Crystal record: TiTaCo (Fmmm)

This crystal was built from ZrTaCo (Fmmm) by replacing Zr by Ti.

Method
r2SCAN: meta-GGA DFT (VASP), gave the structure
PBEsol: plane-wave DFT (Quantum ESPRESSO), relaxed for itself
MACE-MPA-0: machine-learned potential, relaxed for itself
LDA: plane-wave DFT (VASP), at the r2SCAN geometry

Computing times, on virtual CPUs of a shared Intel Xeon server
Method | k-points | One run
r2SCAN (VASP) | 10×10×10 | not given
r2SCAN (GPAW) | 10×10×10 | 8.4 min on 8 CPUs
PBEsol (Quantum ESPRESSO) | 10×10×10 | not given
LDA (VASP) | 10×10×10 | not given
MGGAC (VASP) | 10×10×10 | not given
MACE-MPA-0 | n/a | under 1 s on 1 CPU
PBEsol+DMFT (w2dynamics) | 8×8×8 | not given
One run is the wall time to compute the 6-atom cell from scratch, at fixed geometry with those k-points, plus any analysis of its bands, orbitals and charges, which differs between methods. DMFT's k-points and times are for primitive cells, which can have fewer atoms, and one run covers its bands and all the iterations of its loop.

The properties listed below are for a state with no moment on Co. The density of states is a broadened average over interpolated bands, and can be 20% or more from the value at the Fermi level itself.

Properties
Formation energy (eV/atom): r2SCAN gives −0.181, PBEsol gives −0.257, MACE-MPA-0 gives −0.268
Volume per atom (Å³): r2SCAN gives 14.96, PBEsol gives 14.59, MACE-MPA-0 gives 15.19
Bulk modulus (GPa): MACE-MPA-0 gives 169
Density of states within 0.4 eV of E_F (states/eV per atom): r2SCAN gives 1.12, PBEsol gives 1.18, LDA gives 1.21

It has no band gap in r2SCAN, and the states at the Fermi level are mainly Ti d, Co d and Ta d. Dynamical mean-field theory (PBEsol+DMFT in w2dynamics; U = 7.3 eV and J = 0.88 eV on Co d; U = 3.7 eV and J = 0.57 eV on Ti d) describes the paramagnet at 600 K. Such results depend on U and J. The paramagnet is a Fermi liquid. It has a mass enhancement of 1.2 and no large unscreened d moment.

Stability
At 0 K, MACE-MPA-0 finds no imaginary vibration in a supercell of 48 atoms.

Structure
The crystal is orthorhombic, Fmmm (No. 69), with a = 5.038 Å, b = 8.413 Å, c = 8.471 Å. Its sites are Co 8f (1/4, 1/4, 1/4); Ti 8i (0, 0, 0.166); Ta 8h (0, 0.337, 0).